Relaxed structures: Hf2S

Biaxial strain was applied to Hf2S in the (11-20) plane. Positive strain is tensile. The atoms and the rest of the lattice relaxed, so that the only stress is the imposed one.

Hf2S (P63/mmc), -0.75% biaxial strain in the (11-20) plane, relaxed in PBE (VASP):
{"group": "Cmcm", "cell": {"a": 3.406, "b": 5.814, "c": 11.701}, "sites": [["Hf", "8f", 0, 0.3318, 0.6009], ["S", "4c", 0, 0.0031, 0.25]]}

Hf2S (P63/mmc), +0.75% biaxial strain in the (11-20) plane, relaxed in PBE (VASP):
{"group": "Cmcm", "cell": {"a": 3.361, "b": 5.902, "c": 11.878}, "sites": [["Hf", "8f", 0, 0.3347, 0.1006], ["S", "4c", 0, 0.0027, 0.25]]}

Hf2S (P63/mmc), +1.5% biaxial strain in the (11-20) plane, relaxed in PBE (VASP):
{"group": "Cmcm", "cell": {"a": 3.342, "b": 5.946, "c": 11.967}, "sites": [["Hf", "8f", 0, 0.3359, 0.1004], ["S", "4c", 0, 0.0051, 0.25]]}

Hf2S (P63/mmc), +1.5% biaxial strain in the (11-20) plane, other dimensions held, relaxed in PBE (VASP):
{"group": "Cmcm", "cell": {"a": 3.382, "b": 5.946, "c": 11.967}, "sites": [["Hf", "8f", 0, 0.3347, 0.1005], ["S", "4c", 0, 0.0027, 0.25]]}
